Ca2Rh3As (R-3m)

The starting structure is a calculated one from the Alexandria database (agm005685527).

How was it computed?
Our DFT code relaxed the cell in r2SCAN, with our DFT code's soft PAW datasets, plane waves to 500 eV, Gaussian smearing of 0.1 eV. A copy was also relaxed with the hybrid HSE06 (our DFT code).

Computing times, on virtual CPUs of a shared AMD EPYC server
Method | k-points | One run
r2SCAN (our DFT code) | 9×9×9 | 52 s on 1 CPU
r2SCAN-L (VASP) | 9×9×9 | not given
r2SCAN+D3(BJ) (our DFT code) | 9×9×9 | 41 s on 1 CPU
HSE06 (our DFT code) | 7×7×7 | 50 s on 4 CPUs
PBEsol+DMFT (w2dynamics) | 8×8×8 | not given
One run is the wall time to compute the 6-atom cell from scratch, at fixed geometry with those k-points, plus any analysis of its bands, orbitals and charges, which differs between methods. DMFT's k-points and times are for primitive cells, which can have fewer atoms, and one run covers its bands and all the iterations of its loop.

The plasma energy is the unscreened one, from the bands' slopes on the Fermi surface, which was sampled on a fine grid of its own, and not on the k-mesh. It is not the plasmon's energy, which is shifted by transitions between bands. Among metals that have been measured, Drude fits to optical data mostly come within 10% of such values for simple and noble metals. They are up to about 40% lower for transition metals and their compounds, and lower still for strongly correlated ones. The mean over directions is a root mean square. The resistivity is only the part that phonons cause in a perfect, ordered crystal, by the Boltzmann equation with harmonic phonons and no thermal expansion. In tests, half of 74 compounds measured 1.1 to 2 times r2SCAN's value, or 1.2 to 2.1 times PBEsol's, in part from their defects. A quarter measured more, carbides often several times as much, and a few about a third less than was computed. The mean over directions is the inverse of the mean conductivity, and is near a polycrystal's value. HSE06 tends to make a metal's bands too wide and its moments too large, so a GGA is often nearer to measurement.

What does the calculation predict?
Formation energy (eV/atom): r2SCAN gives −0.738, HSE06 gives −0.824
Volume per atom (Å³): r2SCAN gives 17.50, HSE06 gives 17.42
Resistivity from phonons at 300 K (mean over directions), in μΩ cm: r2SCAN gives 31.2
Drude plasma energy (mean over directions), in eV: r2SCAN gives 3.86

It has no band gap in r2SCAN, and the states at the Fermi level are mainly Rh d. It has none in HSE06 either. Local-orbital BLYP in the program SIESTA disagrees on the volume per atom, giving 19.01 Å³. Dynamical mean-field theory (PBEsol+DMFT in w2dynamics; U = 4.5 eV and J = 0.67 eV on Rh d; a static U of 2 eV on As p) describes the paramagnet at 600 K. Such results depend on U and J, and some true Mott insulators stay metals. The paramagnet is a Fermi liquid. It has a mass enhancement of 1.1 and no large unscreened d moment.

What is known of its stability?
At 0 K, r2SCAN finds no imaginary vibration in a supercell of 48 atoms.

Where are the atoms?
The crystal is trigonal (R-3m). Its primitive cell in POSCAR format:
Ca2Rh3As
1.0
2.7617 1.5945 3.9739
-2.7617 1.5945 3.9739
0 -3.1889 3.9739
Ca As Rh
2 1 3
Direct
0.3725 0.3725 0.3725
0.6275 0.6275 0.6275
0 0 0
0 0 0.5
0.5 0 0
0 0.5 0